Na3PdMnO4 (Cmcm)

The starting structure is that of K3Pd2O4 (Cmcm), with the Pd on one of its sites replaced by Mn, and K replaced by Na.

VASP relaxed the atoms and the lattice in PBE+U, with PBE PAW potentials (O, Na_pv, Mn_pv, Pd), a 520 eV cutoff, Gaussian smearing of 0.05 eV, U = 3.9 eV on Mn d and 5×5×2 k-points along the computed cell's own vectors. r2SCAN was run once at that geometry, with no U, from the same starting spins. The spins are collinear and spin–orbit coupling is left out, so no moment has an orbital part. An atom's moment is the part within a sphere round it, so the atoms' moments needn't add up to the cell's. In a test, such moments on V to Ni lay typically 0.2 to 0.4 μB from measured ordered moments. In a test, a search of spin orders like the one below ended with antiparallel spins for three in four known antiferromagnets, and with parallel ones for seven in eight ferromagnets.

Computing times, on virtual CPUs of a shared Intel Xeon server
Method | k-points | Work | Runs | Total CPU time
PBE+U (VASP) | 5×5×2 | 1 cell of 18 atoms, relaxed | 5 | 41 min
r2SCAN (VASP) | 5×5×2 | 1 cell of 18 atoms, fixed geometry | 1 | 29 min
A total includes any relaxation, mostly from another method's geometry, and further runs for band edges, spin states, other properties or references, whose cells and meshes can differ.

A machine-learned potential finds that the relaxed structure, once disturbed, distorts and gains about 11 meV per atom or more. The PBE+U formation energy is against the pure elements, each relaxed by the same method but with no U on Mn. It includes the fitted corrections of Wang et al. (2021) that the Materials Project uses: −0.687 eV for each O and −1.668 eV for each Mn. In a test on known compounds, such values lay typically 0.05 eV per atom from measured enthalpies, and over 0.18 in one case of ten. It doesn't show whether the crystal is stable against other compounds.

The crystal is orthorhombic (Cmcm). Its 18-atom cell in extended XYZ format, in Å:
18
Lattice="2.9518 -4.2558 0 2.9518 4.2558 0 0 0 10.8279" pbc="T T T"
O 1.31 0.851 9.532
O 4.594 0.851 9.532
O 1.31 -0.851 1.296
O 4.594 0.851 6.709
O 4.594 -0.851 1.296
O 1.31 -0.851 4.118
O 1.31 0.851 6.709
O 4.594 -0.851 4.118
Na 2.952 1.342 0.453
Na 2.952 -1.342 5.867
Na 2.952 1.447 8.121
Na 2.952 -1.342 10.375
Na 2.952 -1.447 2.707
Na 2.952 1.342 4.961
Mn 2.952 3.522 2.707
Mn 2.952 -3.522 8.121
Pd 0 0 5.414
Pd 0 0 0

Spin moments in μB, in the same order of atoms:
PBE+U: 0.02 0.02 −0.02 0.02 −0.02 −0.02 0.02 −0.02 0.00 0.00 0.00 0.00 0.00 0.00 3.79 −3.79 0.00 0.00
r2SCAN: −0.02 −0.02 0.02 −0.02 0.02 0.02 −0.02 0.02 0.00 0.00 0.00 0.00 0.00 0.00 3.61 −3.61 0.00 0.00

Property | Method and value
Net spin moment of the 18-atom cell | PBE+U gives 0.00 μB, r2SCAN gives 0.00 μB
Formation energy | PBE+U gives −1.590 eV/atom
Volume | PBE+U gives 15.11 Å³ per atom

In PBE+U the state given has antiparallel spins that cancel, and a gap at the computed k-points. Its spins started with sizes of 5 μB on Mn. The crystal was first relaxed from a start with parallel spins, and one other pattern of signs was then tried at that geometry. That lay 7 meV per atom of Mn below the first state, so it was relaxed in its turn and is the one given. The first had parallel spins, with a net moment of 8.00 μB for this cell. So small a difference leaves the true order open. The relaxation kept the symmetry of the atoms and their starting spins. Any distortions of under 0.02 Å were then averaged out.